Relaxed structures: In2O3

In In2O3, every In atom was replaced by Al, Sc or Y. Each began in the structure of In2O3, and the atoms and the lattice relaxed within its symmetry.

In2O3 (P63/mmc), relaxed in r2SCAN+D3(BJ) (our DFT code):
{"group": "P6_3/mmc", "cell": {"a": 3.51, "c": 12.48}, "sites": [["In", "2a", 0, 0, 0], ["In", "2c", "1/3", "2/3", 0.25], ["O", "2b", 0, 0, 0.25], ["O", "4f", "1/3", "2/3", 0.0776]]}

In2O3 (P63/mmc), relaxed in MS-PBEl (VASP):
{"group": "P6_3/mmc", "cell": {"a": 3.55, "c": 12.641}, "sites": [["In", "2a", 0, 0, 0], ["In", "2c", "1/3", "2/3", 0.25], ["O", "2b", 0, 0, 0.25], ["O", "4f", "1/3", "2/3", 0.0777]]}

Al2O3 (P63/mmc), relaxed in LDA (our DFT code):
{"group": "P6_3/mmc", "cell": {"a": 2.993, "c": 11.403}, "sites": [["Al", "2a", 0, 0, 0], ["Al", "2c", "1/3", "2/3", 0.25], ["O", "2b", 0, 0, 0.25], ["O", "4f", "1/3", "2/3", 0.0817]]}

Al2O3 (P63/mmc), relaxed in MS-PBEl (VASP):
{"group": "P6_3/mmc", "cell": {"a": 3.029, "c": 11.599}, "sites": [["Al", "2a", 0, 0, 0], ["Al", "2c", "1/3", "2/3", 0.25], ["O", "2b", 0, 0, 0.25], ["O", "4f", "1/3", "2/3", 0.0817]]}

Al2O3 (P63/mmc), relaxed in BLYP (SIESTA):
{"group": "P6_3/mmc", "cell": {"a": 3.079, "c": 11.731}, "sites": [["Al", "2a", 0, 0, 0], ["Al", "2c", "1/3", "2/3", 0.25], ["O", "2b", 0, 0, 0.25], ["O", "4f", "1/3", "2/3", 0.0816]]}

Sc2O3 (P63/mmc), relaxed in HSE06 (our DFT code):
{"group": "P6_3/mmc", "cell": {"a": 3.402, "c": 12.181}, "sites": [["O", "2b", 0, 0, 0.25], ["O", "4f", "1/3", "2/3", 0.0783], ["Sc", "2a", 0, 0, 0], ["Sc", "2c", "1/3", "2/3", 0.25]]}

Sc2O3 (P63/mmc), relaxed in PBEsol (VASP):
{"group": "P6_3/mmc", "cell": {"a": 3.402, "c": 12.122}, "sites": [["O", "2b", 0, 0, 0.25], ["O", "4f", "1/3", "2/3", 0.078], ["Sc", "2a", 0, 0, 0], ["Sc", "2c", "1/3", "2/3", 0.25]]}

Sc2O3 (P63/mmc), relaxed in r2SCAN (our DFT code):
{"group": "P6_3/mmc", "cell": {"a": 3.407, "c": 12.184}, "sites": [["O", "2b", 0, 0, 0.25], ["O", "4f", "1/3", "2/3", 0.0783], ["Sc", "2a", 0, 0, 0], ["Sc", "2c", "1/3", "2/3", 0.25]]}

Sc2O3 (P63/mmc), relaxed in LDA (our DFT code):
{"group": "P6_3/mmc", "cell": {"a": 3.366, "c": 11.951}, "sites": [["O", "2b", 0, 0, 0.25], ["O", "4f", "1/3", "2/3", 0.0777], ["Sc", "2a", 0, 0, 0], ["Sc", "2c", "1/3", "2/3", 0.25]]}

Sc2O3 (P63/mmc), relaxed in r2SCAN+D3(BJ) (our DFT code):
{"group": "P6_3/mmc", "cell": {"a": 3.399, "c": 12.134}, "sites": [["O", "2b", 0, 0, 0.25], ["O", "4f", "1/3", "2/3", 0.0782], ["Sc", "2a", 0, 0, 0], ["Sc", "2c", "1/3", "2/3", 0.25]]}

Sc2O3 (P63/mmc), relaxed in MS-PBEl (VASP):
{"group": "P6_3/mmc", "cell": {"a": 3.448, "c": 12.305}, "sites": [["O", "2b", 0, 0, 0.25], ["O", "4f", "1/3", "2/3", 0.0783], ["Sc", "2a", 0, 0, 0], ["Sc", "2c", "1/3", "2/3", 0.25]]}

Sc2O3 (P63/mmc), relaxed in BLYP (SIESTA):
{"group": "P6_3/mmc", "cell": {"a": 3.46, "c": 12.409}, "sites": [["O", "2b", 0, 0, 0.25], ["O", "4f", "1/3", "2/3", 0.0785], ["Sc", "2a", 0, 0, 0], ["Sc", "2c", "1/3", "2/3", 0.25]]}

Y2O3 (P63/mmc), unstable to distortion according to a learned potential, relaxed in HSE06 (our DFT code):
{"group": "P6_3/mmc", "cell": {"a": 3.691, "c": 12.838}, "sites": [["O", "2b", 0, 0, 0.25], ["O", "4f", "1/3", "2/3", 0.0763], ["Y", "2a", 0, 0, 0], ["Y", "2c", "1/3", "2/3", 0.25]]}

Y2O3 (P63/mmc), unstable to distortion according to a learned potential, relaxed in PBEsol (VASP):
{"group": "P6_3/mmc", "cell": {"a": 3.682, "c": 12.726}, "sites": [["O", "2b", 0, 0, 0.25], ["O", "4f", "1/3", "2/3", 0.0757], ["Y", "2a", 0, 0, 0], ["Y", "2c", "1/3", "2/3", 0.25]]}

Y2O3 (P63/mmc), unstable to distortion according to a learned potential, relaxed in r2SCAN (our DFT code):
{"group": "P6_3/mmc", "cell": {"a": 3.702, "c": 12.837}, "sites": [["O", "2b", 0, 0, 0.25], ["O", "4f", "1/3", "2/3", 0.0761], ["Y", "2a", 0, 0, 0], ["Y", "2c", "1/3", "2/3", 0.25]]}

Y2O3 (P63/mmc), unstable to distortion according to a learned potential, relaxed in LDA (our DFT code):
{"group": "P6_3/mmc", "cell": {"a": 3.655, "c": 12.577}, "sites": [["O", "2b", 0, 0, 0.25], ["O", "4f", "1/3", "2/3", 0.0753], ["Y", "2a", 0, 0, 0], ["Y", "2c", "1/3", "2/3", 0.25]]}

Y2O3 (P63/mmc), unstable to distortion according to a learned potential, relaxed in r2SCAN+D3(BJ) (our DFT code):
{"group": "P6_3/mmc", "cell": {"a": 3.694, "c": 12.786}, "sites": [["O", "2b", 0, 0, 0.25], ["O", "4f", "1/3", "2/3", 0.076], ["Y", "2a", 0, 0, 0], ["Y", "2c", "1/3", "2/3", 0.25]]}

Y2O3 (P63/mmc), unstable to distortion according to a learned potential, relaxed in MS-PBEl (VASP):
{"group": "P6_3/mmc", "cell": {"a": 3.712, "c": 12.954}, "sites": [["O", "2b", 0, 0, 0.25], ["O", "4f", "1/3", "2/3", 0.0765], ["Y", "2a", 0, 0, 0], ["Y", "2c", "1/3", "2/3", 0.25]]}

Y2O3 (P63/mmc), unstable to distortion according to a learned potential, relaxed in BLYP (SIESTA):
{"group": "P6_3/mmc", "cell": {"a": 3.759, "c": 13.119}, "sites": [["O", "2b", 0, 0, 0.25], ["O", "4f", "1/3", "2/3", 0.0767], ["Y", "2a", 0, 0, 0], ["Y", "2c", "1/3", "2/3", 0.25]]}

Sc2O3 (P63/mmc), held on the lattice of In2O3, relaxed in HSE06 (our DFT code):
{"group": "P6_3/mmc", "cell": {"a": 3.506, "c": 12.541}, "sites": [["O", "2b", 0, 0, 0.25], ["O", "4f", "1/3", "2/3", 0.0783], ["Sc", "2a", 0, 0, 0], ["Sc", "2c", "1/3", "2/3", 0.25]]}

Sc2O3 (P63/mmc), held on the lattice of In2O3, relaxed in PBEsol (VASP):
{"group": "P6_3/mmc", "cell": {"a": 3.525, "c": 12.507}, "sites": [["O", "2b", 0, 0, 0.25], ["O", "4f", "1/3", "2/3", 0.0779], ["Sc", "2a", 0, 0, 0], ["Sc", "2c", "1/3", "2/3", 0.25]]}

Sc2O3 (P63/mmc), held on the lattice of In2O3, relaxed in r2SCAN (our DFT code):
{"group": "P6_3/mmc", "cell": {"a": 3.517, "c": 12.526}, "sites": [["O", "2b", 0, 0, 0.25], ["O", "4f", "1/3", "2/3", 0.0782], ["Sc", "2a", 0, 0, 0], ["Sc", "2c", "1/3", "2/3", 0.25]]}

Sc2O3 (P63/mmc), held on the lattice of In2O3, relaxed in LDA (our DFT code):
{"group": "P6_3/mmc", "cell": {"a": 3.488, "c": 12.356}, "sites": [["O", "2b", 0, 0, 0.25], ["O", "4f", "1/3", "2/3", 0.0778], ["Sc", "2a", 0, 0, 0], ["Sc", "2c", "1/3", "2/3", 0.25]]}

Sc2O3 (P63/mmc), held on the lattice of In2O3, relaxed in r2SCAN+D3(BJ) (our DFT code):
{"group": "P6_3/mmc", "cell": {"a": 3.51, "c": 12.48}, "sites": [["O", "2b", 0, 0, 0.25], ["O", "4f", "1/3", "2/3", 0.0781], ["Sc", "2a", 0, 0, 0], ["Sc", "2c", "1/3", "2/3", 0.25]]}

Sc2O3 (P63/mmc), held on the lattice of In2O3, relaxed in MS-PBEl (VASP):
{"group": "P6_3/mmc", "cell": {"a": 3.55, "c": 12.642}, "sites": [["O", "2b", 0, 0, 0.25], ["O", "4f", "1/3", "2/3", 0.0783], ["Sc", "2a", 0, 0, 0], ["Sc", "2c", "1/3", "2/3", 0.25]]}

Sc2O3 (P63/mmc), held on the lattice of In2O3, relaxed in BLYP (SIESTA):
{"group": "P6_3/mmc", "cell": {"a": 3.63, "c": 12.906}, "sites": [["O", "2b", 0, 0, 0.25], ["O", "4f", "1/3", "2/3", 0.0784], ["Sc", "2a", 0, 0, 0], ["Sc", "2c", "1/3", "2/3", 0.25]]}
